Relaxed structures: ZrTiGe2O8

One point defect at a time was put into ZrTiGe2O8: O vacancy (site 2 of 8); H interstitial. The perfect cell has 36 atoms. Its lattice was held, and the atoms relaxed.

ZrTiGe2O8 (Cm), relaxed in HSE06:
{"group": "Cm", "cell": {"a": 11.807, "b": 3.801, "c": 6.715, "beta": 106.37}, "sites": [["Ge", "2a", 0.1028, 0, 0.6952], ["Ge", "2a", 0.3111, 0.5, 0.7424], ["O", "2a", 0.0589, 0, 0.4037], ["O", "2a", 0.1219, 0, 0.9652], ["O", "2a", 0.1461, 0.5, 0.6969], ["O", "2a", 0.2351, 0.5, 0.3303], ["O", "2a", 0.2687, 0, 0.6838], ["O", "2a", 0.3678, 0, 0.2948], ["O", "2a", 0.3724, 0.5, 0.0135], ["O", "2a", 0.4334, 0.5, 0.6287], ["Ti", "2a", 0.3947, 0.5, 0.2905], ["Zr", "2a", 0.1869, 0, 0.2549]]}

ZrTiGe2O8 (Cm), relaxed in r2SCAN:
{"group": "Cm", "cell": {"a": 11.867, "b": 3.805, "c": 6.706, "beta": 106.25}, "sites": [["Ge", "2a", 0.1017, 0, 0.6957], ["Ge", "2a", 0.3097, 0.5, 0.7383], ["O", "2a", 0.0588, 0, 0.403], ["O", "2a", 0.1228, 0, 0.967], ["O", "2a", 0.1449, 0.5, 0.6968], ["O", "2a", 0.2369, 0.5, 0.3376], ["O", "2a", 0.2676, 0, 0.6789], ["O", "2a", 0.3691, 0, 0.2951], ["O", "2a", 0.3704, 0.5, 0.0101], ["O", "2a", 0.4341, 0.5, 0.6294], ["Ti", "2a", 0.3955, 0.5, 0.2897], ["Zr", "2a", 0.1885, 0, 0.2584]]}

ZrTiGe2O8 (Cm), relaxed in r2SCAN+D3(BJ):
{"group": "Cm", "cell": {"a": 11.854, "b": 3.793, "c": 6.684, "beta": 106.2}, "sites": [["Ge", "2a", 0.1013, 0, 0.6957], ["Ge", "2a", 0.3093, 0.5, 0.7369], ["O", "2a", 0.0589, 0, 0.4025], ["O", "2a", 0.1225, 0, 0.9675], ["O", "2a", 0.1444, 0.5, 0.6967], ["O", "2a", 0.2376, 0.5, 0.3404], ["O", "2a", 0.2674, 0, 0.6779], ["O", "2a", 0.3696, 0, 0.2952], ["O", "2a", 0.3699, 0.5, 0.0092], ["O", "2a", 0.4344, 0.5, 0.6294], ["Ti", "2a", 0.3959, 0.5, 0.2895], ["Zr", "2a", 0.1889, 0, 0.2592]]}

A neutral O vacancy (site 2 of 8) in ZrTiGe2O8 (Cm), 36-atom cell, relaxed in HSE06:
35
Lattice="1.8703 -3.8015 -6.449 -4.0334 1.9007 -6.4289 5.9037 5.7022 -0.0201" pbc="T T T"
O 1.615 1.872 -11.012
O -0.063 -0.08 -10.879
Ti 1.979 3.791 -10.911
O 3.732 3.593 -10.189
O 1.722 -0.163 -8.866
O 1.728 4.025 -8.892
Ge -2.145 1.57 -8.565
O -0.257 1.692 -8.61
O -1.719 -0.184 -8.513
Ge 3.537 0.445 -8.368
Ge 3.47 3.75 -8.314
O -0.296 -2.074 -8.183
Ge 0.136 -0.1 -8.106
Ge 0.064 3.754 -8.015
O 3.138 2.054 -7.935
Ge 6.41 2.059 -7.867
O 3.484 -0.459 -6.871
O -2.233 2.094 -6.908
O 3.292 4.188 -6.595
O 0.394 0.013 -6.375
O 6.88 1.949 -6.173
O 0.565 3.674 -6.236
Zr 3.638 -0.07 -4.994
Zr -2.447 1.878 -5.015
O 4.069 1.874 -4.751
Zr 3.561 3.828 -4.784
Ti 0.057 0.021 -4.618
O -0.341 1.866 -4.551
O 5.646 3.805 -4.577
Ti 0.079 3.704 -4.531
O 4.029 5.753 -4.455
O 1.872 0.06 -3.938
O 1.825 3.784 -3.684
O 0.069 -0.058 -2.417
O 3.543 4.52 -1.937

A neutral O vacancy (site 2 of 8) in ZrTiGe2O8 (Cm), 36-atom cell, relaxed in PBEsol:
35
Lattice="1.8561 -3.8054 -6.3675 -4.1324 1.9027 -6.3852 5.9885 5.7081 0.0177" pbc="T T T"
O 1.599 1.864 -10.834
Ti 1.948 3.794 -10.824
O -0.082 -0.077 -10.578
O 3.705 3.612 -10.105
O 1.689 4.018 -8.764
O 1.731 -0.145 -8.734
O -0.364 1.718 -8.556
O -1.859 -0.169 -8.404
Ge -2.275 1.597 -8.45
O -0.371 -2.055 -8.299
Ge 3.515 0.41 -8.244
Ge 3.419 3.767 -8.185
Ge 0.054 -0.101 -8.124
Ge -0.016 3.801 -7.966
Ge 6.371 2.054 -7.882
O 3.233 2.045 -7.768
O -2.398 2.12 -6.775
O 3.558 -0.468 -6.715
O 0.311 -0.021 -6.374
O 3.311 4.147 -6.429
O 6.698 1.934 -6.17
O 0.496 3.734 -6.208
Zr -2.412 1.887 -4.859
Zr 3.712 -0.07 -4.824
Ti 0.078 0.007 -4.607
O 4.115 1.87 -4.571
Zr 3.644 3.836 -4.602
O -0.313 1.878 -4.528
Ti 0.092 3.725 -4.476
O 5.742 3.812 -4.471
O 4.133 5.765 -4.33
O 1.877 0.063 -3.901
O 1.822 3.733 -3.656
O 0.052 -0.036 -2.419
O 3.586 4.448 -2.062

A neutral O vacancy (site 2 of 8) in ZrTiGe2O8 (Cm), 36-atom cell, relaxed in r2SCAN:
35
Lattice="1.867 -3.8051 -6.4404 -4.0664 1.9025 -6.4319 5.9335 5.7076 -0.0084" pbc="T T T"
O 1.612 1.865 -11.007
Ti 1.973 3.79 -10.902
O -0.09 -0.093 -10.848
O 3.726 3.571 -10.158
O 1.72 -0.161 -8.854
O 1.711 4.035 -8.88
O -0.275 1.693 -8.651
Ge -2.176 1.574 -8.571
O -1.756 -0.185 -8.525
Ge 3.529 0.454 -8.343
Ge 3.451 3.757 -8.291
O -0.31 -2.073 -8.174
Ge 0.114 -0.106 -8.123
Ge 0.041 3.753 -8.019
O 3.119 2.06 -7.883
Ge 6.433 2.064 -7.844
O 3.482 -0.478 -6.857
O -2.224 2.109 -6.915
O 3.277 4.225 -6.576
O 0.367 0.033 -6.391
O 0.553 3.663 -6.252
O 6.949 1.949 -6.155
Zr 3.653 -0.079 -4.972
Zr -2.48 1.873 -5.017
Zr 3.576 3.832 -4.762
O 4.088 1.873 -4.747
Ti 0.051 0.024 -4.621
O 5.677 3.806 -4.577
O -0.35 1.867 -4.541
Ti 0.078 3.702 -4.526
O 4.043 5.759 -4.414
O 1.869 0.074 -3.942
O 1.83 3.798 -3.673
O 0.066 -0.072 -2.413
O 3.548 4.533 -1.911

A neutral O vacancy (site 2 of 8) in ZrTiGe2O8 (Cm), 36-atom cell, relaxed in r2SCAN+D3(BJ):
35
Lattice="1.8601 -3.7926 -6.4198 -4.0668 1.8963 -6.4159 5.9268 5.6889 -0.0039" pbc="T T T"
O 1.604 1.855 -10.983
Ti 1.962 3.775 -10.863
O -0.105 -0.103 -10.813
O 3.713 3.536 -10.115
O 1.699 4.024 -8.859
O 1.714 -0.16 -8.828
O -0.278 1.689 -8.654
Ge -2.178 1.572 -8.559
O -1.759 -0.185 -8.521
Ge 3.518 0.455 -8.304
Ge 3.437 3.746 -8.261
O -0.313 -2.066 -8.129
Ge 0.105 -0.105 -8.109
Ge 0.029 3.748 -7.991
O 3.104 2.056 -7.826
Ge 6.433 2.059 -7.797
O -2.2 2.111 -6.908
O 3.457 -0.5 -6.836
O 3.25 4.253 -6.562
O 0.352 0.049 -6.379
O 0.557 3.64 -6.234
O 6.989 1.946 -6.117
Zr 3.643 -0.086 -4.956
Zr -2.5 1.86 -5.018
Zr 3.562 3.818 -4.761
O 4.082 1.865 -4.746
Ti 0.042 0.026 -4.611
O 5.665 3.791 -4.575
O -0.361 1.86 -4.524
Ti 0.077 3.683 -4.509
O 4.029 5.738 -4.384
O 1.858 0.087 -3.939
O 1.832 3.793 -3.654
O 0.065 -0.08 -2.404
O 3.542 4.519 -1.857

A neutral H interstitial in ZrTiGe2O8 (Cm), 36-atom cell, spin-polarized, relaxed in HSE06:
37
Lattice="1.8703 -3.8015 -6.449 -4.0334 1.9007 -6.4289 5.9037 5.7022 -0.0201" pbc="T T T"
O 1.606 1.863 -11.021
O -0.018 -0.033 -10.766
Ti 1.904 3.732 -10.729
O 3.747 3.801 -10.192
O 1.751 -0.005 -8.819
O 1.771 3.769 -8.737
O -0.235 -1.925 -8.438
Ge 3.616 -0.021 -8.393
O -0.278 1.88 -8.403
O 4.14 1.87 -8.384
Ge 3.707 3.778 -8.358
O -1.72 -0.023 -8.319
Ge 6.001 1.839 -8.254
Ge -2.248 1.86 -8.338
Ge 0.081 3.758 -8.067
Ge 0.125 -0.01 -8.042
O 3.324 0.013 -6.663
O -2.564 1.831 -6.604
O 3.414 3.777 -6.625
O 6.273 2.061 -6.474
H 6.375 3.021 -6.404
O 0.345 -0.072 -6.302
O 0.328 3.752 -6.325
Zr 3.587 -0.017 -4.804
Zr 3.597 3.741 -4.754
Zr -2.312 1.852 -4.732
Ti 0.062 3.761 -4.553
Ti 0.095 -0.048 -4.493
O -0.246 1.849 -4.5
O 5.646 3.767 -4.537
O 3.879 1.86 -4.17
O 4.017 5.651 -4.137
O 1.819 -0.067 -3.796
O 1.786 3.788 -3.809
O -0.063 -0.065 -2.379
O 3.746 3.769 -1.996
O 2.247 1.873 -1.88

A neutral H interstitial in ZrTiGe2O8 (Cm), 36-atom cell, spin-polarized, relaxed in PBEsol:
37
Lattice="1.8561 -3.8054 -6.3675 -4.1324 1.9027 -6.3852 5.9885 5.7081 0.0177" pbc="T T T"
O 1.612 1.912 -10.925
O -0.052 -0.021 -10.586
Ti 1.895 3.741 -10.612
O 3.708 3.784 -10.127
O 1.733 0.012 -8.727
O 1.796 3.75 -8.644
O -0.313 -1.927 -8.447
O -0.369 1.857 -8.399
O -1.848 -0.046 -8.26
Ge 3.567 -0.023 -8.259
Ge -2.381 1.859 -8.261
O 4.121 1.877 -8.268
Ge 6.017 1.845 -8.166
Ge 3.672 3.771 -8.229
Ge -0.008 3.762 -8.086
Ge 0.041 -0.017 -8.034
O 3.321 0.065 -6.498
O -2.634 1.802 -6.503
O 3.448 3.747 -6.461
O 6.294 2.116 -6.352
O 0.26 -0.126 -6.279
H 6.348 3.101 -6.303
O 0.263 3.753 -6.32
Zr 3.66 -0.012 -4.646
Zr -2.324 1.859 -4.642
Zr 3.665 3.741 -4.589
Ti 0.083 -0.044 -4.47
O -0.242 1.849 -4.46
Ti 0.064 3.76 -4.542
O 5.74 3.736 -4.417
O 4.077 5.652 -4.008
O 4.024 1.859 -3.864
O 1.821 -0.039 -3.789
O 1.797 3.77 -3.796
O -0.072 -0.078 -2.348
O 3.763 3.78 -2
O 2.209 1.875 -1.814

A neutral H interstitial in ZrTiGe2O8 (Cm), 36-atom cell, spin-polarized, relaxed in r2SCAN:
37
Lattice="1.867 -3.8051 -6.4404 -4.0664 1.9025 -6.4319 5.9335 5.7076 -0.0084" pbc="T T T"
O 1.623 1.89 -11.025
O -0.03 -0.018 -10.779
Ti 1.911 3.739 -10.698
O 3.748 3.809 -10.195
O 1.734 0.008 -8.815
O 1.807 3.758 -8.717
O -0.255 -1.928 -8.472
Ge 3.577 -0.017 -8.376
O -0.321 1.868 -8.421
O 4.129 1.876 -8.39
O -1.768 -0.039 -8.319
Ge 6.003 1.843 -8.25
Ge -2.305 1.863 -8.335
Ge 3.697 3.774 -8.331
Ge 0.036 3.766 -8.159
Ge 0.092 -0.014 -8.058
O 3.324 0.088 -6.627
O -2.604 1.801 -6.597
O 3.456 3.735 -6.575
O 6.279 2.072 -6.46
H 6.404 3.033 -6.401
O 0.295 3.763 -6.391
O 0.316 -0.104 -6.318
Zr 3.622 0.001 -4.763
Zr -2.319 1.853 -4.724
Zr 3.636 3.728 -4.691
Ti 0.072 3.766 -4.612
Ti 0.095 -0.048 -4.5
O -0.236 1.853 -4.511
O 5.699 3.751 -4.489
O 4.037 5.648 -4.109
O 3.941 1.857 -3.918
O 1.825 -0.051 -3.796
O 1.785 3.777 -3.82
O -0.071 -0.069 -2.375
O 3.745 3.782 -2.016
O 2.198 1.883 -1.84

A neutral H interstitial in ZrTiGe2O8 (Cm), 36-atom cell, spin-polarized, relaxed in r2SCAN+D3(BJ):
37
Lattice="1.8601 -3.7926 -6.4198 -4.0668 1.8963 -6.4159 5.9268 5.6889 -0.0039" pbc="T T T"
O 1.618 1.883 -11
O -0.036 -0.018 -10.733
Ti 1.903 3.726 -10.672
O 3.736 3.797 -10.167
O 1.727 0.009 -8.789
O 1.799 3.744 -8.69
O -0.262 -1.919 -8.455
O -0.327 1.86 -8.402
O 4.113 1.871 -8.36
O -1.78 -0.039 -8.296
Ge 3.562 -0.017 -8.347
Ge -2.313 1.856 -8.311
Ge 3.678 3.763 -8.304
Ge 5.988 1.838 -8.23
Ge 0.029 3.753 -8.139
Ge 0.083 -0.015 -8.042
O 3.305 0.089 -6.602
O -2.609 1.795 -6.575
O 3.441 3.724 -6.55
O 6.268 2.071 -6.441
H 6.409 3.029 -6.385
O 0.289 3.745 -6.375
O 0.307 -0.106 -6.303
Zr 3.617 0.001 -4.743
Zr -2.318 1.847 -4.707
Zr 3.631 3.715 -4.672
Ti 0.073 3.751 -4.597
Ti 0.097 -0.048 -4.487
O -0.234 1.846 -4.495
O 5.693 3.74 -4.468
O 4.03 5.629 -4.075
O 3.936 1.85 -3.892
O 1.822 -0.05 -3.786
O 1.783 3.765 -3.809
O -0.07 -0.068 -2.366
O 3.739 3.768 -2.005
O 2.19 1.876 -1.832
